Relaxed structures: Zr7Te

In Zr7Te, every Zr atom was replaced by Ti, Sn or Hf. Each began in the structure of Zr7Te, and the atoms and the lattice relaxed within its symmetry.

Zr7Te (Fm-3m), relaxed in PBEsol (VASP):
{"group": "Fm-3m", "cell": {"a": 8.856}, "sites": [["Te", "4b", 0, 0, 0.5], ["Zr", "4a", 0, 0, 0], ["Zr", "24d", 0, 0.25, 0.25]]}

Zr7Te (Fm-3m), relaxed in BEEF-vdW (VASP):
{"group": "Fm-3m", "cell": {"a": 8.989}, "sites": [["Te", "4b", 0, 0, 0.5], ["Zr", "4a", 0, 0, 0], ["Zr", "24d", 0, 0.25, 0.25]]}

Ti7Te (Fm-3m), relaxed in PBEsol (VASP):
{"group": "Fm-3m", "cell": {"a": 8.128}, "sites": [["Te", "4b", 0, 0, 0.5], ["Ti", "4a", 0, 0, 0], ["Ti", "24d", 0, 0.25, 0.25]]}

Sn7Te (Fm-3m), unstable to distortion according to a learned potential, relaxed in PBEsol (VASP):
{"group": "Fm-3m", "cell": {"a": 9.508}, "sites": [["Sn", "4a", 0, 0, 0], ["Sn", "24d", 0, 0.25, 0.25], ["Te", "4b", 0, 0, 0.5]]}

Hf7Te (Fm-3m), relaxed in PBEsol (VASP):
{"group": "Fm-3m", "cell": {"a": 8.764}, "sites": [["Hf", "4a", 0, 0, 0], ["Hf", "24d", 0, 0.25, 0.25], ["Te", "4b", 0, 0, 0.5]]}

Hf7Te (Fm-3m), relaxed in BEEF-vdW (VASP):
{"group": "Fm-3m", "cell": {"a": 8.901}, "sites": [["Hf", "4a", 0, 0, 0], ["Hf", "24d", 0, 0.25, 0.25], ["Te", "4b", 0, 0, 0.5]]}

Ti7Te (Fm-3m), held on the lattice of Zr7Te, spin-polarized, relaxed in r2SCAN (VASP) (doubtful):
{"group": "Fm-3m", "cell": {"a": 8.974}, "sites": [["Te", "4b", 0, 0, 0.5], ["Ti", "4a", 0, 0, 0], ["Ti", "24d", 0, 0.25, 0.25]]}

Ti7Te (Fm-3m), held on the lattice of Zr7Te, spin-polarized, relaxed in PBEsol (VASP):
{"group": "Fm-3m", "cell": {"a": 8.856}, "sites": [["Te", "4b", 0, 0, 0.5], ["Ti", "4a", 0, 0, 0], ["Ti", "24d", 0, 0.25, 0.25]]}
